Relaxed structures: Ga2TeSe

Biaxial strain was applied to Ga2TeSe in the (0001) plane. Positive strain is tensile. The atoms and the rest of the lattice relaxed, so that the only stress is the imposed one.

Ga2TeSe (P63mc), relaxed in LDA (GPAW):
{"group": "P6_3mc", "cell": {"a": 3.88, "c": 16.082}, "sites": [["Ga", "2b", "1/3", "2/3", 0.6717], ["Ga", "2b", "1/3", "2/3", 0.8215], ["Se", "2b", "1/3", "2/3", 0.1031], ["Te", "2b", "1/3", "2/3", 0.4037]]}

Ga2TeSe (P63mc), relaxed in r2SCAN+rVV10 (our DFT code):
{"group": "P6_3mc", "cell": {"a": 3.921, "c": 16.518}, "sites": [["Ga", "2b", "1/3", "2/3", 0.673], ["Ga", "2b", "1/3", "2/3", 0.82], ["Se", "2b", "1/3", "2/3", 0.1071], ["Te", "2b", "1/3", "2/3", 0.3999]]}

Ga2TeSe (P63mc), -3% biaxial strain in the (0001) plane, relaxed in PBE+D3(BJ) (VASP):
{"group": "P6_3mc", "cell": {"a": 3.816, "c": 16.52}, "sites": [["Ga", "2b", "1/3", "2/3", 0.6728], ["Ga", "2b", "1/3", "2/3", 0.8201], ["Se", "2b", "1/3", "2/3", 0.1022], ["Te", "2b", "1/3", "2/3", 0.4049]]}

Ga2TeSe (P63mc), -3% biaxial strain in the (0001) plane, relaxed in LDA (GPAW):
{"group": "P6_3mc", "cell": {"a": 3.763, "c": 16.384}, "sites": [["Ga", "2b", "1/3", "2/3", 0.6732], ["Ga", "2b", "1/3", "2/3", 0.82], ["Se", "2b", "1/3", "2/3", 0.1024], ["Te", "2b", "1/3", "2/3", 0.4043]]}

Ga2TeSe (P63mc), -3% biaxial strain in the (0001) plane, relaxed in r2SCAN+rVV10 (our DFT code):
{"group": "P6_3mc", "cell": {"a": 3.803, "c": 16.789}, "sites": [["Ga", "2b", "1/3", "2/3", 0.6744], ["Ga", "2b", "1/3", "2/3", 0.8186], ["Se", "2b", "1/3", "2/3", 0.1064], ["Te", "2b", "1/3", "2/3", 0.4006]]}

Ga2TeSe (P63mc), -1.5% biaxial strain in the (0001) plane, relaxed in PBE+D3(BJ) (VASP):
{"group": "P6_3mc", "cell": {"a": 3.875, "c": 16.396}, "sites": [["Ga", "2b", "1/3", "2/3", 0.6721], ["Ga", "2b", "1/3", "2/3", 0.8208], ["Se", "2b", "1/3", "2/3", 0.1026], ["Te", "2b", "1/3", "2/3", 0.4044]]}

Ga2TeSe (P63mc), -1.5% biaxial strain in the (0001) plane, relaxed in LDA (GPAW):
{"group": "P6_3mc", "cell": {"a": 3.821, "c": 16.238}, "sites": [["Ga", "2b", "1/3", "2/3", 0.6725], ["Ga", "2b", "1/3", "2/3", 0.8208], ["Se", "2b", "1/3", "2/3", 0.1028], ["Te", "2b", "1/3", "2/3", 0.404]]}

Ga2TeSe (P63mc), -1.5% biaxial strain in the (0001) plane, relaxed in r2SCAN+rVV10 (our DFT code):
{"group": "P6_3mc", "cell": {"a": 3.862, "c": 16.656}, "sites": [["Ga", "2b", "1/3", "2/3", 0.6737], ["Ga", "2b", "1/3", "2/3", 0.8193], ["Se", "2b", "1/3", "2/3", 0.1067], ["Te", "2b", "1/3", "2/3", 0.4002]]}

Ga2TeSe (P63mc), +1.5% biaxial strain in the (0001) plane, relaxed in PBE+D3(BJ) (VASP):
{"group": "P6_3mc", "cell": {"a": 3.993, "c": 16.109}, "sites": [["Ga", "2b", "1/3", "2/3", 0.6705], ["Ga", "2b", "1/3", "2/3", 0.8223], ["Se", "2b", "1/3", "2/3", 0.1034], ["Te", "2b", "1/3", "2/3", 0.4038]]}

Ga2TeSe (P63mc), +1.5% biaxial strain in the (0001) plane, relaxed in LDA (GPAW):
{"group": "P6_3mc", "cell": {"a": 3.937, "c": 15.909}, "sites": [["Ga", "2b", "1/3", "2/3", 0.6707], ["Ga", "2b", "1/3", "2/3", 0.8224], ["Se", "2b", "1/3", "2/3", 0.1034], ["Te", "2b", "1/3", "2/3", 0.4036]]}

Ga2TeSe (P63mc), +1.5% biaxial strain in the (0001) plane, relaxed in r2SCAN+rVV10 (our DFT code):
{"group": "P6_3mc", "cell": {"a": 3.98, "c": 16.372}, "sites": [["Ga", "2b", "1/3", "2/3", 0.6723], ["Ga", "2b", "1/3", "2/3", 0.8207], ["Se", "2b", "1/3", "2/3", 0.1074], ["Te", "2b", "1/3", "2/3", 0.3996]]}

Ga2TeSe (P63mc), +3% biaxial strain in the (0001) plane, relaxed in PBE+D3(BJ) (VASP):
{"group": "P6_3mc", "cell": {"a": 4.052, "c": 15.964}, "sites": [["Ga", "2b", "1/3", "2/3", 0.6696], ["Ga", "2b", "1/3", "2/3", 0.8231], ["Se", "2b", "1/3", "2/3", 0.1038], ["Te", "2b", "1/3", "2/3", 0.4035]]}

Ga2TeSe (P63mc), +3% biaxial strain in the (0001) plane, relaxed in LDA (GPAW):
{"group": "P6_3mc", "cell": {"a": 3.995, "c": 15.74}, "sites": [["Ga", "2b", "1/3", "2/3", 0.6697], ["Ga", "2b", "1/3", "2/3", 0.8232], ["Se", "2b", "1/3", "2/3", 0.1036], ["Te", "2b", "1/3", "2/3", 0.4035]]}

Ga2TeSe (P63mc), +3% biaxial strain in the (0001) plane, relaxed in r2SCAN+rVV10 (our DFT code):
{"group": "P6_3mc", "cell": {"a": 4.038, "c": 16.218}, "sites": [["Ga", "2b", "1/3", "2/3", 0.6714], ["Ga", "2b", "1/3", "2/3", 0.8215], ["Se", "2b", "1/3", "2/3", 0.1078], ["Te", "2b", "1/3", "2/3", 0.3993]]}

Ga2TeSe (P63mc), +3% biaxial strain in the (0001) plane, other dimensions held, relaxed in PBE+D3(BJ) (VASP):
{"group": "P6_3mc", "cell": {"a": 4.052, "c": 16.267}, "sites": [["Ga", "2b", "1/3", "2/3", 0.6709], ["Ga", "2b", "1/3", "2/3", 0.822], ["Se", "2b", "1/3", "2/3", 0.1059], ["Te", "2b", "1/3", "2/3", 0.4013]]}

Ga2TeSe (P63mc), +3% biaxial strain in the (0001) plane, other dimensions held, relaxed in LDA (GPAW):
{"group": "P6_3mc", "cell": {"a": 3.995, "c": 16.083}, "sites": [["Ga", "2b", "1/3", "2/3", 0.6712], ["Ga", "2b", "1/3", "2/3", 0.8219], ["Se", "2b", "1/3", "2/3", 0.1062], ["Te", "2b", "1/3", "2/3", 0.4007]]}

Ga2TeSe (P63mc), +3% biaxial strain in the (0001) plane, other dimensions held, relaxed in r2SCAN+rVV10 (our DFT code):
{"group": "P6_3mc", "cell": {"a": 4.038, "c": 16.517}, "sites": [["Ga", "2b", "1/3", "2/3", 0.6726], ["Ga", "2b", "1/3", "2/3", 0.8204], ["Se", "2b", "1/3", "2/3", 0.1099], ["Te", "2b", "1/3", "2/3", 0.3971]]}
